Relaxed structures: K2TiCl6

Films of K2TiCl6 with (111) faces were cut to different thicknesses. Each has the bulk's composition, and bare surfaces. The in-plane lattice was held at the bulk's, and all atoms relaxed.

K2TiCl6 (Fm-3m), relaxed in HSE06:
{"group": "Fm-3m", "cell": {"a": 9.961}, "sites": [["Cl", "24e", 0, 0, 0.2346], ["K", "8c", 0.25, 0.25, 0.25], ["Ti", "4a", 0, 0, 0]]}

K2TiCl6 (Fm-3m), relaxed in r2SCAN+rVV10:
{"group": "Fm-3m", "cell": {"a": 9.684}, "sites": [["Cl", "24e", 0, 0, 0.2417], ["K", "8c", 0.25, 0.25, 0.25], ["Ti", "4a", 0, 0, 0]]}

The (111) surface of K2TiCl6 (Fm-3m), 5.6 Å film, relaxed in HSE06:
9
Lattice="7.0477 0 0 -3.5238 6.1034 0 0 0 15.8094" pbc="T T F"
Cl 3.524 0.124 6.551
Cl 1.869 2.99 6.551
Cl 5.179 2.99 6.551
K 0 0 6.83
Ti 3.524 2.034 7.905
K 0 4.069 8.98
Cl 1.869 1.079 9.259
Cl 5.179 1.079 9.259
Cl 3.524 3.945 9.259

The (111) surface of K2TiCl6 (Fm-3m), 5.6 Å film, relaxed in PBEsol:
9
Lattice="6.8812 0 0 -3.4406 5.9593 0 0 0 15.8094" pbc="T T F"
Cl 3.441 0.081 6.55
Cl 1.791 2.939 6.55
Cl 5.091 2.939 6.55
K 0 0 6.826
Ti 3.441 1.986 7.905
K 0 3.973 8.983
Cl 1.791 1.034 9.259
Cl 5.091 1.034 9.259
Cl 3.441 3.892 9.259

The (111) surface of K2TiCl6 (Fm-3m), 5.6 Å film, relaxed in r2SCAN:
9
Lattice="6.9445 0 0 -3.4723 6.0142 0 0 0 15.8094" pbc="T T F"
Cl 3.472 0.087 6.544
Cl 1.812 2.963 6.544
Cl 5.133 2.963 6.544
K 0 0 6.803
Ti 3.472 2.005 7.905
K 0 4.009 9.007
Cl 1.812 1.046 9.265
Cl 5.133 1.046 9.265
Cl 3.472 3.922 9.265

The (111) surface of K2TiCl6 (Fm-3m), 5.6 Å film, relaxed in r2SCAN+rVV10:
9
Lattice="6.8478 0 0 -3.4239 5.9304 0 0 0 15.8094" pbc="T T F"
Cl 3.424 0.065 6.544
Cl 1.769 2.933 6.544
Cl 5.079 2.933 6.544
K 0 0 6.78
Ti 3.424 1.977 7.905
K 0 3.954 9.029
Cl 1.769 1.021 9.265
Cl 5.079 1.021 9.265
Cl 3.424 3.888 9.265

The (111) surface of K2TiCl6 (Fm-3m), 11.2 Å film, relaxed in HSE06:
18
Lattice="7.0477 0 0 -3.5238 6.1034 0 0 0 21.4281" pbc="T T F"
Cl 3.524 0.11 6.475
Cl 1.857 2.997 6.475
Cl 5.19 2.997 6.475
K 0 0 6.799
Ti 3.524 2.034 7.758
Cl 1.883 1.087 9.179
Cl 5.164 1.087 9.179
Cl 3.524 3.929 9.179
K 0 4.069 9.344
K 3.524 2.034 12.084
Cl 0 2.175 12.249
Cl -1.64 5.016 12.249
Cl 1.64 5.016 12.249
Ti 0 4.069 13.67
K 0 0 14.629
Cl -1.666 3.107 14.953
Cl 1.666 3.107 14.953
Cl 0 5.993 14.953

The (111) surface of K2TiCl6 (Fm-3m), 11.2 Å film, relaxed in PBEsol:
18
Lattice="6.8812 0 0 -3.4406 5.9593 0 0 0 21.4281" pbc="T T F"
Cl 3.441 0.065 6.543
Cl 1.777 2.947 6.543
Cl 5.104 2.947 6.543
K 0 0 6.855
Ti 3.441 1.986 7.83
Cl 1.805 1.042 9.245
Cl 5.076 1.042 9.245
Cl 3.441 3.875 9.245
K 0 3.973 9.356
K 3.441 1.986 12.072
Cl 0 2.084 12.183
Cl -1.635 4.917 12.183
Cl 1.635 4.917 12.183
Ti 0 3.973 13.598
K 0 0 14.573
Cl -1.664 3.012 14.885
Cl 1.664 3.012 14.885
Cl 0 5.894 14.885

The (111) surface of K2TiCl6 (Fm-3m), 11.2 Å film, relaxed in r2SCAN:
18
Lattice="6.9445 0 0 -3.4723 6.0142 0 0 0 21.4281" pbc="T T F"
Cl 3.472 0.073 6.513
Cl 1.8 2.97 6.513
Cl 5.145 2.97 6.513
K 0 0 6.808
Ti 3.472 2.005 7.809
Cl 1.826 1.054 9.228
Cl 5.119 1.054 9.228
Cl 3.472 3.906 9.228
K 0 4.009 9.34
K 3.472 2.005 12.088
Cl 0 2.108 12.2
Cl -1.646 4.96 12.2
Cl 1.646 4.96 12.2
Ti 0 4.009 13.619
K 0 0 14.62
Cl -1.673 3.044 14.915
Cl 1.673 3.044 14.915
Cl 0 5.941 14.915

The (111) surface of K2TiCl6 (Fm-3m), 11.2 Å film, relaxed in r2SCAN+rVV10:
18
Lattice="6.8478 0 0 -3.4239 5.9304 0 0 0 21.4281" pbc="T T F"
Cl 3.424 0.051 6.548
Cl 1.756 2.94 6.548
Cl 5.092 2.94 6.548
K 0 0 6.816
Ti 3.424 1.977 7.849
Cl 1.782 1.029 9.261
Cl 5.066 1.029 9.261
Cl 3.424 3.873 9.261
K 0 3.954 9.349
K 3.424 1.977 12.079
Cl 0 2.057 12.167
Cl -1.642 4.902 12.167
Cl 1.642 4.902 12.167
Ti 0 3.954 13.579
K 0 0 14.613
Cl -1.668 2.99 14.88
Cl 1.668 2.99 14.88
Cl 0 5.88 14.88

The (111) surface of K2TiCl6 (Fm-3m), 16.9 Å film, relaxed in HSE06:
27
Lattice="7.0477 0 0 -3.5238 6.1034 0 0 0 27.0468" pbc="T T F"
Cl 3.524 0.111 6.413
Cl 1.858 2.996 6.413
Cl 5.19 2.996 6.413
K 0 0 6.734
Ti 3.524 2.034 7.699
Cl 1.884 1.087 9.117
Cl 5.164 1.087 9.117
Cl 3.524 3.928 9.117
K 0 4.069 9.252
K 3.524 2.034 12.062
Cl 0 2.161 12.174
Cl -1.653 5.023 12.174
Cl 1.653 5.023 12.174
Ti 0 4.069 13.523
Cl -1.653 3.115 14.873
Cl 1.653 3.115 14.873
Cl 0 5.977 14.873
K 0 0 14.984
K 0 4.069 17.795
Cl 1.64 0.947 17.93
Cl 5.407 0.947 17.93
Cl 3.524 4.209 17.93
Ti 0 0 19.348
K 3.524 2.034 20.312
Cl 0 1.924 20.634
Cl -1.858 5.141 20.634
Cl 1.858 5.141 20.634

The (111) surface of K2TiCl6 (Fm-3m), 16.9 Å film, relaxed in PBEsol:
27
Lattice="6.8812 0 0 -3.4406 5.9593 0 0 0 27.0468" pbc="T T F"
Cl 3.441 0.065 6.544
Cl 1.777 2.947 6.544
Cl 5.104 2.947 6.544
K 0 0 6.855
Ti 3.441 1.986 7.833
Cl 1.805 1.042 9.246
Cl 5.076 1.042 9.246
Cl 3.441 3.875 9.246
K 0 3.973 9.34
K 3.441 1.986 12.103
Cl 0 2.068 12.177
Cl -1.65 4.925 12.177
Cl 1.65 4.925 12.177
Ti 0 3.973 13.523
K 0 0 14.943
Cl -1.65 3.02 14.87
Cl 1.65 3.02 14.87
Cl 0 5.878 14.87
K 0 3.973 17.707
Cl 1.635 0.944 17.801
Cl 5.246 0.944 17.801
Cl 3.441 4.071 17.801
Ti 0 0 19.214
K 3.441 1.986 20.191
Cl 0 1.921 20.503
Cl -1.777 4.999 20.503
Cl 1.777 4.999 20.503

The (111) surface of K2TiCl6 (Fm-3m), 16.9 Å film, relaxed in r2SCAN:
27
Lattice="6.9445 0 0 -3.4723 6.0142 0 0 0 27.0468" pbc="T T F"
Cl 3.472 0.074 6.491
Cl 1.8 2.97 6.491
Cl 5.145 2.97 6.491
K 0 0 6.785
Ti 3.472 2.005 7.789
Cl 1.826 1.054 9.206
Cl 5.118 1.054 9.206
Cl 3.472 3.905 9.206
K 0 4.009 9.303
K 3.472 2.005 12.092
Cl 0 2.094 12.169
Cl -1.659 4.967 12.169
Cl 1.659 4.967 12.169
Ti 0 4.009 13.523
Cl -1.659 3.052 14.878
Cl 1.659 3.052 14.878
Cl 0 5.925 14.878
K 0 0 14.955
K 0 4.009 17.744
Cl 1.646 0.95 17.84
Cl 5.299 0.95 17.84
Cl 3.472 4.114 17.84
Ti 0 0 19.258
K 3.472 2.005 20.261
Cl 0 1.931 20.556
Cl -1.8 5.049 20.556
Cl 1.8 5.049 20.556

The (111) surface of K2TiCl6 (Fm-3m), 16.9 Å film, relaxed in r2SCAN+rVV10:
27
Lattice="6.8478 0 0 -3.4239 5.9304 0 0 0 27.0468" pbc="T T F"
Cl 3.424 0.051 6.561
Cl 1.756 2.94 6.561
Cl 5.092 2.94 6.561
K 0 0 6.828
Ti 3.424 1.977 7.863
Cl 1.782 1.029 9.274
Cl 5.066 1.029 9.274
Cl 3.424 3.873 9.274
K 0 3.954 9.351
K 3.424 1.977 12.113
Cl 0 2.042 12.172
Cl -1.656 4.909 12.172
Cl 1.656 4.909 12.172
Ti 0 3.954 13.523
K 0 0 14.934
Cl -1.656 2.998 14.875
Cl 1.656 2.998 14.875
Cl 0 5.865 14.875
K 0 3.954 17.696
Cl 1.642 0.948 17.773
Cl 5.206 0.948 17.773
Cl 3.424 4.034 17.773
Ti 0 0 19.184
K 3.424 1.977 20.219
Cl 0 1.926 20.486
Cl -1.756 4.967 20.486
Cl 1.756 4.967 20.486

The (111) surface of K2TiCl6 (Fm-3m), 22.5 Å film, relaxed in HSE06:
36
Lattice="7.0477 0 0 -3.5238 6.1034 0 0 0 32.6655" pbc="T T F"
Cl 3.524 0.111 6.37
Cl 1.858 2.996 6.37
Cl 5.189 2.996 6.37
K 0 0 6.691
Ti 3.524 2.034 7.658
Cl 1.884 1.088 9.075
Cl 5.164 1.088 9.075
Cl 3.524 3.928 9.075
K 0 4.069 9.2
K 3.524 2.034 12.018
Cl 0 2.161 12.12
Cl -1.652 5.023 12.12
Cl 1.652 5.023 12.12
Ti 0 4.069 13.471
Cl -1.652 3.115 14.817
Cl 1.652 3.115 14.817
Cl 0 5.976 14.817
K 0 0 14.894
Cl 1.652 0.954 17.848
Cl 5.396 0.954 17.848
K 0 4.069 17.771
Cl 3.524 4.196 17.848
Ti 0 0 19.195
Cl 0 1.908 20.545
Cl -1.871 5.149 20.545
Cl 1.871 5.149 20.545
K 3.524 2.034 20.647
K 0 0 23.465
Cl 3.524 0.141 23.591
Cl 1.884 2.981 23.591
Cl 5.164 2.981 23.591
Ti 3.524 2.034 25.008
K 0 4.069 25.974
Cl 1.858 1.073 26.295
Cl 5.189 1.073 26.295
Cl 3.524 3.958 26.295

The (111) surface of K2TiCl6 (Fm-3m), 22.5 Å film, relaxed in PBEsol:
36
Lattice="6.8812 0 0 -3.4406 5.9593 0 0 0 32.6655" pbc="T T F"
Cl 3.441 0.066 6.542
Cl 1.777 2.947 6.542
Cl 5.104 2.947 6.542
K 0 0 6.853
Ti 3.441 1.986 7.831
Cl 1.805 1.042 9.244
Cl 5.076 1.042 9.244
Cl 3.441 3.875 9.244
K 0 3.973 9.338
K 3.441 1.986 12.103
Cl 0 2.068 12.176
Cl -1.65 4.925 12.176
Cl 1.65 4.925 12.176
Ti 0 3.973 13.524
K 0 0 14.925
Cl -1.65 3.02 14.87
Cl 1.65 3.02 14.87
Cl 0 5.878 14.87
K 0 3.973 17.74
Cl 1.65 0.953 17.796
Cl 5.231 0.953 17.796
Cl 3.441 4.054 17.796
Ti 0 0 19.141
Cl 0 1.905 20.49
Cl -1.791 5.007 20.49
Cl 1.791 5.007 20.49
K 3.441 1.986 20.562
K 0 0 23.328
Cl 3.441 0.098 23.421
Cl 1.805 2.931 23.421
Cl 5.076 2.931 23.421
Ti 3.441 1.986 24.835
K 0 3.973 25.812
Cl 1.777 1.026 26.124
Cl 5.104 1.026 26.124
Cl 3.441 3.907 26.124

The (111) surface of K2TiCl6 (Fm-3m), 22.5 Å film, relaxed in r2SCAN:
36
Lattice="6.9445 0 0 -3.4723 6.0142 0 0 0 32.6655" pbc="T T F"
Cl 3.472 0.074 6.488
Cl 1.8 2.97 6.488
Cl 5.144 2.97 6.488
K 0 0 6.781
Ti 3.472 2.005 7.787
Cl 1.827 1.055 9.204
Cl 5.118 1.055 9.204
Cl 3.472 3.905 9.204
K 0 4.009 9.296
K 3.472 2.005 12.084
Cl 0 2.094 12.155
Cl -1.659 4.967 12.155
Cl 1.659 4.967 12.155
Ti 0 4.009 13.511
K 0 0 14.917
Cl -1.659 3.052 14.863
Cl 1.659 3.052 14.863
Cl 0 5.925 14.863
K 0 4.009 17.749
Cl 1.659 0.958 17.803
Cl 5.286 0.958 17.803
Cl 3.472 4.099 17.803
Ti 0 0 19.155
Cl 0 1.915 20.51
Cl -1.814 5.057 20.51
Cl 1.814 5.057 20.51
K 3.472 2.005 20.581
K 0 0 23.369
Cl 3.472 0.105 23.461
Cl 1.827 2.955 23.461
Cl 5.118 2.955 23.461
Ti 3.472 2.005 24.878
K 0 4.009 25.884
Cl 1.8 1.039 26.177
Cl 5.144 1.039 26.177
Cl 3.472 3.936 26.177

The (111) surface of K2TiCl6 (Fm-3m), 22.5 Å film, relaxed in r2SCAN+rVV10:
36
Lattice="6.8478 0 0 -3.4239 5.9304 0 0 0 32.6655" pbc="T T F"
Cl 3.424 0.05 6.567
Cl 1.756 2.94 6.567
Cl 5.092 2.94 6.567
K 0 0 6.833
Ti 3.424 1.977 7.869
Cl 1.782 1.029 9.28
Cl 5.066 1.029 9.28
Cl 3.424 3.873 9.28
K 0 3.954 9.355
K 3.424 1.977 12.12
Cl 0 2.042 12.18
Cl -1.656 4.909 12.18
Cl 1.656 4.909 12.18
Ti 0 3.954 13.533
K 0 0 14.934
Cl -1.656 2.998 14.884
Cl 1.656 2.998 14.884
Cl 0 5.865 14.884
K 0 3.954 17.731
Cl 1.656 0.956 17.781
Cl 5.192 0.956 17.781
Cl 3.424 4.019 17.781
Ti 0 0 19.132
Cl 0 1.912 20.485
K 3.424 1.977 20.546
Cl -1.768 4.975 20.485
Cl 1.768 4.975 20.485
K 0 0 23.311
Cl 3.424 0.08 23.385
Cl 1.782 2.925 23.385
Cl 5.066 2.925 23.385
Ti 3.424 1.977 24.797
K 0 3.954 25.833
Cl 1.756 1.014 26.099
Cl 5.092 1.014 26.099
Cl 3.424 3.903 26.099
